Relaxed structures: Cr2Rh3Pt4

Films of Cr2Rh3Pt4 with (001) faces were cut to different thicknesses. Each has the bulk's composition, and bare surfaces. Indices refer to the conventional cell of the ordered crystal (C2/m). The in-plane lattice was held at the bulk's, and all atoms relaxed.

The (001) surface of Cr2Rh3Pt4 (C2/m), 7.6 Å film, spin-polarized, not the ground state, relaxed in r2SCAN (doubtful):
9
Lattice="3.877 0 0 -1.9385 4.315 0 0 0 19.8724" pbc="T T F"
Rh 0 4.272 6.629
Pt 0 1.717 7.336
Cr 1.938 3.414 8.136
Pt 1.938 0.865 9.095
Rh 0 2.586 9.936
Pt 1.938 4.307 10.777
Cr 1.938 1.757 11.736
Pt 0 3.455 12.537
Rh 0 0.899 13.244

The (001) surface of Cr2Rh3Pt4 (C2/m), 22.9 Å film, spin-polarized, not the ground state, relaxed in r2SCAN (doubtful):
27
Lattice="3.877 0 0 -1.9385 4.315 0 0 0 35.1649" pbc="T T F"
Rh 0 4.277 6.516
Pt 0 1.725 7.222
Cr 1.938 3.427 8.034
Pt 1.938 0.882 8.989
Rh 0 2.605 9.829
Pt 0 0.013 10.688
Cr 1.938 1.735 11.57
Pt 0 3.448 12.394
Rh 0 0.877 13.329
Rh 1.938 2.57 14.091
Pt 0 4.311 15.006
Cr 0 1.714 15.854
Pt 1.938 3.446 16.729
Rh 1.938 0.857 17.582
Pt 0 2.582 18.436
Cr 1.938 4.314 19.311
Pt 1.938 1.717 20.158
Rh 0 3.458 21.074
Rh 0 0.837 21.836
Pt 1.938 2.581 22.771
Cr 0 4.293 23.595
Pt 0 1.7 24.477
Rh 1.938 3.423 25.336
Pt 1.938 0.831 26.176
Cr 0 2.601 27.131
Pt 1.938 4.304 27.943
Rh 1.938 1.751 28.649
